K2AuH (R-3m)

This crystal was derived from Cs2AuH (R-3m) by replacing Cs by K.

How was it computed?
HSE06: hybrid DFT (VASP), gave the structure
r2SCAN: meta-GGA DFT (VASP), relaxed for itself
WC+SOC: plane-wave DFT with the Wu-Cohen GGA (GPAW), at the HSE06 geometry
PET-MAD-S 1.6: machine-learned potential, relaxed for itself

Computing times, on virtual CPUs of a shared Intel Xeon server
Method | k-points | One run
HSE06 (VASP) | 5×5×5 | not given
r2SCAN (VASP) | 7×7×7 | not given
WC+SOC (GPAW) | 7×7×7 | 3 min on 2 CPUs
MS1 (VASP) | 7×7×7 | not given
rSCAN (GPAW) | 7×7×7 | 9 min on 2 CPUs
DD-PBE0 (VASP) | 4×4×4 | not given
PET-MAD-S 1.6 | n/a | under 1 s on 1 CPU
One run is the wall time to compute the 4-atom cell from scratch, at fixed geometry with those k-points, plus any analysis of its bands, orbitals and charges, which differs between methods. One run of DD-PBE0 (VASP) leaves out the run for its permittivity. Semilocal runs correct the energies, forces and stresses of HSE06 (VASP) for a coarse k-mesh, and a single run's time leaves them out.

What does the calculation predict?
Property | Method and value
Band gap (eV) | HSE06 gives 2.66, r2SCAN gives 2.54, WC+SOC gives 2.12
Formation energy (eV/atom) | HSE06 gives −0.171, r2SCAN gives −0.245, PET-MAD-S 1.6 gives −0.222
Volume per atom (Å³) | HSE06 gives 30.70, r2SCAN gives 29.40, PET-MAD-S 1.6 gives 29.11
Bulk modulus (GPa) | PET-MAD-S 1.6 gives 14
Harmonic-mean hole mass (m_e) | r2SCAN gives 1.79
Shear modulus (GPa) | PET-MAD-S 1.6 gives 9
Debye temperature from elasticity (K) | PET-MAD-S 1.6 gives 161

In HSE06 the gap is indirect; the conduction edge is mainly Au p and K s. The hybrid DD-PBE0 in the program VASP disagrees on the band gap, giving 3.44 eV.

What is known of its stability?
At 0 K, PBEsol in the program Quantum ESPRESSO finds no imaginary vibration at the zone centre.

Where are the atoms?
data_K2AuH
_symmetry_space_group_name_H-M 'R-3m'
_symmetry_Int_Tables_number 166
_cell_length_a 4.338
_cell_length_b 4.338
_cell_length_c 22.607
_cell_angle_alpha 90
_cell_angle_beta 90
_cell_angle_gamma 120
loop_
_atom_site_label
_atom_site_fract_x
_atom_site_fract_y
_atom_site_fract_z
H1 0 0 0.5
K1 0 0 0.2366
Au1 0 0 0